Ca2Cu3 (Immm)

This crystal was modelled from Ca2Pd3 (Immm) by replacing Pd by Cu.

How was it computed?
The DFT code relaxed the cell in r2SCAN, with the DFT code's soft PAW datasets, plane waves to 500 eV, Gaussian smearing of 0.1 eV. A copy was also relaxed with PBEsol.

Computing times, on virtual CPUs of a shared Intel Xeon server
Method | k-points | One run
r2SCAN | 11×11×11 | 2.9 min on 1 CPU
PBEsol | 11×11×11 | 1.8 min on 1 CPU
r2SCAN+rVV10 | 11×11×11 | 54 s on 1 CPU
HSE06 | 9×9×9 | 56 s on 8 CPUs
HSE12s | 9×9×9 | 59 s on 8 CPUs
One run is the wall time to compute the 5-atom cell from scratch, at fixed geometry with those k-points, plus any analysis of its bands, orbitals and charges, which differs between methods.

The plasma energy is the unscreened one, from the bands' slopes on the Fermi surface, which was sampled on a fine grid of its own, and not on the k-mesh. It is not the plasmon's energy, which is shifted by transitions between bands. Among metals that have been measured, Drude fits to optical data mostly come within 10% of such values for simple and noble metals. They are up to about 40% lower for transition metals and their compounds, and lower still for strongly correlated ones. The mean over directions is a root mean square. The resistivity is only the part that phonons cause in a perfect, ordered crystal, by the Boltzmann equation with harmonic phonons and no thermal expansion. In tests, half of 74 compounds measured 1.1 to 2 times r2SCAN's value, or 1.2 to 2.1 times PBEsol's, in part from their defects. A quarter measured more, carbides often several times as much, and a few about a third less than was computed. The mean over directions is the inverse of the mean conductivity, and is near a polycrystal's value.

Where are the atoms?
The crystal is orthorhombic (Immm). Its primitive cell in POSCAR format:
Ca2Cu3
1.0
-2.1692 2.5313 4.5069
2.1692 -2.5313 4.5069
2.1692 2.5313 -4.5069
Ca Cu
2 3
Direct
0.3087 0.3087 0
0.6913 0.6913 0
0 0.5 0.5
0.2465 0 0.2465
0.7535 0 0.7535

What is known of its stability?
At 0 K, r2SCAN finds no imaginary vibration in a supercell of 320 atoms.

What does the calculation predict?
Property | r2SCAN | PBEsol
Formation energy (eV/atom) | −0.104 | −0.104
Volume per atom (Å³) | 19.80 | 19.23
Resistivity from phonons at 300 K (mean over directions), in μΩ cm | 13.4 | 12.5
Drude plasma energy (mean over directions), in eV | 4.92 | 4.54

It has no band gap in r2SCAN. It has none in HSE06 or HSE12s either.